Relaxed structures: Zr4N5

In Zr4N5, every Zr atom was replaced by Ti, Sn or Hf. Each began in the structure of Zr4N5, and the atoms and the lattice relaxed within its symmetry.

Zr4N5 (C2/m), relaxed in PBEsol:
{"group": "C2/m", "cell": {"a": 10.7, "b": 3.202, "c": 8.067, "beta": 122.51}, "sites": [["N", "2a", 0, 0, 0], ["N", "4i", 0.1235, 0.5, 0.3774], ["N", "4i", 0.1974, 0, 0.811], ["Zr", "4i", 0.0857, 0.5, 0.8848], ["Zr", "4i", 0.2311, 0, 0.3164]]}

Zr4N5 (C2/m), relaxed in HSE06:
{"group": "C2/m", "cell": {"a": 10.739, "b": 3.21, "c": 8.091, "beta": 122.62}, "sites": [["N", "2a", 0, 0, 0], ["N", "4i", 0.1247, 0.5, 0.3763], ["N", "4i", 0.1982, 0, 0.8117], ["Zr", "4i", 0.0849, 0.5, 0.8847], ["Zr", "4i", 0.2329, 0, 0.3177]]}

Ti4N5 (C2/m), relaxed in r2SCAN:
{"group": "C2/m", "cell": {"a": 9.908, "b": 2.962, "c": 7.426, "beta": 121.42}, "sites": [["N", "2a", 0, 0, 0], ["N", "4i", 0.1181, 0.5, 0.383], ["N", "4i", 0.1961, 0, 0.807], ["Ti", "4i", 0.0851, 0.5, 0.8813], ["Ti", "4i", 0.2284, 0, 0.3167]]}

Ti4N5 (C2/m), relaxed in PBEsol:
{"group": "C2/m", "cell": {"a": 9.84, "b": 2.945, "c": 7.375, "beta": 121.36}, "sites": [["N", "2a", 0, 0, 0], ["N", "4i", 0.1166, 0.5, 0.3842], ["N", "4i", 0.1959, 0, 0.8062], ["Ti", "4i", 0.0862, 0.5, 0.8821], ["Ti", "4i", 0.2256, 0, 0.3149]]}

Ti4N5 (C2/m), relaxed in HSE06:
{"group": "C2/m", "cell": {"a": 9.866, "b": 2.946, "c": 7.401, "beta": 121.49}, "sites": [["N", "2a", 0, 0, 0], ["N", "4i", 0.1187, 0.5, 0.3825], ["N", "4i", 0.1965, 0, 0.8074], ["Ti", "4i", 0.085, 0.5, 0.8827], ["Ti", "4i", 0.2294, 0, 0.3173]]}

Sn4N5 (C2/m), relaxed in HSE06:
{"group": "C2/m", "cell": {"a": 10.891, "b": 3.239, "c": 8.202, "beta": 122.93}, "sites": [["N", "2a", 0, 0, 0], ["N", "4i", 0.124, 0.5, 0.3713], ["N", "4i", 0.1996, 0, 0.8186], ["Sn", "4i", 0.0886, 0.5, 0.8832], ["Sn", "4i", 0.2281, 0, 0.3173]]}

Hf4N5 (C2/m), relaxed in PBEsol:
{"group": "C2/m", "cell": {"a": 10.577, "b": 3.167, "c": 7.963, "beta": 122.1}, "sites": [["Hf", "4i", 0.0859, 0.5, 0.8841], ["Hf", "4i", 0.2293, 0, 0.3159], ["N", "2a", 0, 0, 0], ["N", "4i", 0.1212, 0.5, 0.3791], ["N", "4i", 0.1973, 0, 0.81]]}

Hf4N5 (C2/m), relaxed in HSE06:
{"group": "C2/m", "cell": {"a": 10.643, "b": 3.183, "c": 8.01, "beta": 122.25}, "sites": [["Hf", "4i", 0.0852, 0.5, 0.8842], ["Hf", "4i", 0.2313, 0, 0.3172], ["N", "2a", 0, 0, 0], ["N", "4i", 0.1227, 0.5, 0.3777], ["N", "4i", 0.1981, 0, 0.811]]}

Ti4N5 (C2/m), held on the lattice of Zr4N5, relaxed in r2SCAN:
{"group": "C2/m", "cell": {"a": 10.783, "b": 3.223, "c": 8.121, "beta": 122.57}, "sites": [["N", "2a", 0, 0, 0], ["N", "4i", 0.1364, 0.5, 0.3805], ["N", "4i", 0.2106, 0, 0.8335], ["Ti", "4i", 0.1066, 0.5, 0.9219], ["Ti", "4i", 0.2146, 0, 0.3263]]}

Ti4N5 (C2/m), held on the lattice of Zr4N5, relaxed in PBEsol:
{"group": "C2/m", "cell": {"a": 10.7, "b": 3.202, "c": 8.067, "beta": 122.51}, "sites": [["N", "2a", 0, 0, 0], ["N", "4i", 0.1347, 0.5, 0.3793], ["N", "4i", 0.2086, 0, 0.8325], ["Ti", "4i", 0.106, 0.5, 0.9182], ["Ti", "4i", 0.2128, 0, 0.3238]]}

Ti4N5 (C2/m), held on the lattice of Zr4N5, relaxed in HSE06:
{"group": "C2/m", "cell": {"a": 10.739, "b": 3.21, "c": 8.091, "beta": 122.62}, "sites": [["N", "2a", 0, 0, 0], ["N", "4i", 0.1377, 0.5, 0.3823], ["N", "4i", 0.2133, 0, 0.8326], ["Ti", "4i", 0.1056, 0.5, 0.9255], ["Ti", "4i", 0.2173, 0, 0.3284]]}
